Relaxed structures: TiZrS3Se

In TiZrS3Se, one Zr atom in 4 was replaced by V, In or Lu. All runs used one cell of 24 atoms, in which the atoms and the lattice relaxed.

TiZrS3Se (P3m1), relaxed in rev-vdW-DF2 (VASP):
{"group": "P3m1", "cell": {"a": 3.559, "c": 11.673}, "sites": [["S", "1a", 0, 0, 0.3742], ["S", "1a", 0, 0, 0.8772], ["S", "1b", "1/3", "2/3", 0.6324], ["Se", "1b", "1/3", "2/3", 0.1246], ["Ti", "1c", "2/3", "1/3", 0.9883], ["Zr", "1c", "2/3", "1/3", 0.5033]]}

V substituting for Zr in TiZrS3Se (P3m1), 1 in 4, spin-polarized, relaxed in rev-vdW-DF2 (VASP):
{"group": "P3m1", "cell": {"a": 6.998, "c": 11.648}, "sites": [["S", "1b", "1/3", "2/3", 0.3647], ["S", "1c", "2/3", "1/3", 0.126], ["S", "1c", "2/3", "1/3", 0.6284], ["S", "3d", 0.1576, 0.3153, 0.6227], ["S", "3d", 0.1667, 0.3334, 0.1253], ["S", "3d", 0.3147, 0.1573, 0.3707], ["Se", "1b", "1/3", "2/3", 0.8725], ["Se", "3d", 0.3328, 0.1664, 0.8731], ["Ti", "1a", 0, 0, 0.0117], ["Ti", "3d", 0.5001, 0.0001, 0.0116], ["V", "1a", 0, 0, 0.4976], ["Zr", "3d", 0.5001, 0.0002, 0.4963]]}

In substituting for Zr in TiZrS3Se (P3m1), 1 in 4, relaxed in rev-vdW-DF2 (VASP):
{"group": "P3m1", "cell": {"a": 7.13, "c": 11.62}, "sites": [["In", "1a", 0, 0, 0.4946], ["S", "1b", "1/3", "2/3", 0.367], ["S", "1c", "2/3", "1/3", 0.1223], ["S", "1c", "2/3", "1/3", 0.6282], ["S", "3d", 0.1665, 0.333, 0.1224], ["S", "3d", 0.1704, 0.3409, 0.6291], ["S", "3d", 0.3436, 0.1718, 0.3646], ["Se", "1b", "1/3", "2/3", 0.8745], ["Se", "3d", 0.3336, 0.1668, 0.8746], ["Ti", "1a", 0, 0, 0.0114], ["Ti", "3d", 0.0003, 0.5001, 0.0123], ["Zr", "3d", 0.0002, 0.5001, 0.4977]]}

Lu substituting for Zr in TiZrS3Se (P3m1), 1 in 4, relaxed in rev-vdW-DF2 (VASP):
{"group": "P3m1", "cell": {"a": 7.15, "c": 11.588}, "sites": [["Lu", "1a", 0, 0, 0.4968], ["S", "1b", "1/3", "2/3", 0.3666], ["S", "1c", "2/3", "1/3", 0.1221], ["S", "1c", "2/3", "1/3", 0.6276], ["S", "3d", 0.1666, 0.3331, 0.1222], ["S", "3d", 0.1711, 0.3422, 0.6283], ["S", "3d", 0.3424, 0.1712, 0.3658], ["Se", "1b", "1/3", "2/3", 0.8747], ["Se", "3d", 0.3334, 0.1667, 0.8745], ["Ti", "1a", 0, 0, 0.0119], ["Ti", "3d", 0.0001, 0.5001, 0.0122], ["Zr", "3d", 0.5, 0, 0.4971]]}
